Dy8Fe2Rh3B12 (C2/m)

The starting structure is that of Tb8Rh5C12 (C2/m), with Tb replaced by Dy, the Rh on one of its sites replaced by Fe, and C replaced by B.

Method
VASP relaxed the atoms and the lattice in PBE, with PBE PAW potentials (B, Fe_pv, Rh_pv, Dy_3), a 520 eV cutoff, Gaussian smearing of 0.1 eV and 7×4×7 k-points along the computed cell's own vectors. The spins are collinear and spin–orbit coupling is left out, so no moment has an orbital part. An atom's moment is the part within a sphere round it, so the atoms' moments needn't add up to the cell's. In a test, such moments on V to Ni lay typically 0.2 to 0.4 μB from measured ordered moments. In a test, a search of spin orders like the one below ended with antiparallel spins for three in four known antiferromagnets, and with parallel ones for seven in eight ferromagnets.

Computing times, on virtual CPUs of a shared Intel Xeon server
Method | k-points | Work | Runs | Total CPU time
PBE (VASP) | 7×4×7 | 1 cell of 25 atoms, relaxed | 4 | 11 h
A total includes any relaxation, mostly from another method's geometry, and further runs for band edges, spin states, other properties or references, whose cells and meshes can differ.

A machine-learned potential finds that the relaxed structure, once disturbed, distorts and gains about 36 meV per atom or more. The atoms moved far, or the cell changed much in shape, as it relaxed. So its bonds may not be those of the starting structure. The 4f electrons of Dy are frozen in the core, as in Dy³⁺, so no computed moment includes theirs. By Hund's rules the free ion has 10 μB, from spin and orbit together, and a crystal's field can lower that. The PBE formation energy is against the pure elements, each relaxed by the same method, and has no fitted corrections. In a test on known compounds, such values lay typically 0.05 eV per atom from measured enthalpies, and over 0.18 in one case of ten. It doesn't show whether the crystal is stable against other compounds.

Results
Property | Method and value
Net spin moment of the 25-atom cell, without the 4f electrons of Dy | PBE gives 2.58 μB
Formation energy | PBE gives −0.355 eV/atom
Volume | PBE gives 14.17 Å³ per atom

In PBE the state given has parallel spins, and no gap or one of under 0.1 eV. Its spins started with sizes of 3 μB on Fe. The crystal was first relaxed from a start with parallel spins, and one other pattern of signs was then tried at that geometry. The first state is the one given. The other had antiparallel spins that cancel, and lay 16 meV per atom of Fe above it. An order that wasn't tried may lie lower. The relaxation kept the symmetry of the atoms and their starting spins. Any distortions of under 0.02 Å were then averaged out.

Structure
The crystal is monoclinic, C2/m (No. 12), with a = 27.804 Å, b = 3.603 Å, c = 7.331 Å, β = 105.2°. These and the sites are of the conventional cell, and the computed one has 25 atoms.

Element | Site | Position | Spin moment in PBE, without the 4f electrons of Dy (μB)
B | 4i | 0.0033, 0, 0.3016 | 0.00
B | 4i | 0.0314, 0, 0.5349 | 0.00
B | 4i | 0.8346, 0, 0.0771 | −0.05
B | 4i | 0.7679, 0, 0.0173 | 0.02
B | 4i | 0.1617, 0, 0.4028 | −0.02
B | 4i | 0.2300, 0, 0.4802 | 0.01
Fe | 4i | 0.1223, 0, 0.1058 | 1.46
Rh | 2a | 0, 0, 0 | 0.06
Rh | 4i | 0.1134, 0, 0.6396 | −0.01
Dy | 4i | 0.6970, 0, 0.2000 | −0.08
Dy | 4i | 0.3050, 0, 0.3061 | 0.04
Dy | 4i | 0.5763, 0, 0.3230 | −0.03
Dy | 4i | 0.4346, 0, 0.1627 | −0.06